Crystal record: Ga5As4Sb (R3m)

The starting structure is that of GaAs (F-43m), with 1/5 of the As replaced by Sb in one ordered arrangement.

VASP relaxed the cell in PBE, with PBE PAW potentials (Ga_d, As, Sb), a 450 eV cutoff, Gaussian smearing of 0.02 eV. A copy was also relaxed with the machine-learned potential PET-MAD-S 1.6+D3(BJ).

Computing times, on virtual CPUs of a shared server
Method | k-points | One run
PBE (VASP) | 7×7×7 | 6.2 min on 1 CPU
PET-MAD-S 1.6+D3(BJ) | n/a | under 1 s on 1 CPU
One run is the wall time to compute the 10-atom cell from scratch, at fixed geometry with those k-points, plus any analysis of its bands, orbitals and charges, which differs between methods.

The crystal is trigonal (R3m). Its primitive cell in fractional coordinates:
a, b, c = 4.134, 4.134, 17.049 Å; α, β, γ = 96.96°, 90°, 60°
Ga 0 0.9999 0.9999
Ga 0.6016 0.7968 0.1952
Ga 0.2031 0.5938 0.3906
Ga 0.7966 0.4068 0.6102
Ga 0.3985 0.2031 0.8046
As 0.9508 0.0984 0.1476
As 0.5523 0.8953 0.343
As 0.7477 0.5047 0.757
As 0.3492 0.3015 0.9523
Sb 0.1502 0.6997 0.5495

Formation energy (eV/atom): PBE gives −0.288, PET-MAD-S 1.6+D3(BJ) gives −0.380
Volume per atom (Å³): PBE gives 24.99, PET-MAD-S 1.6+D3(BJ) gives 23.61
Bulk modulus (GPa): PBE gives 56, PET-MAD-S 1.6+D3(BJ) gives 62
Shear modulus (GPa): PBE gives 31, PET-MAD-S 1.6+D3(BJ) gives 39
Highest TO phonon at Γ (cm⁻¹): PBE gives 257, PET-MAD-S 1.6+D3(BJ) gives 277

It has no band gap in PBE.

At 0 K, PBE finds no imaginary vibration at the zone centre.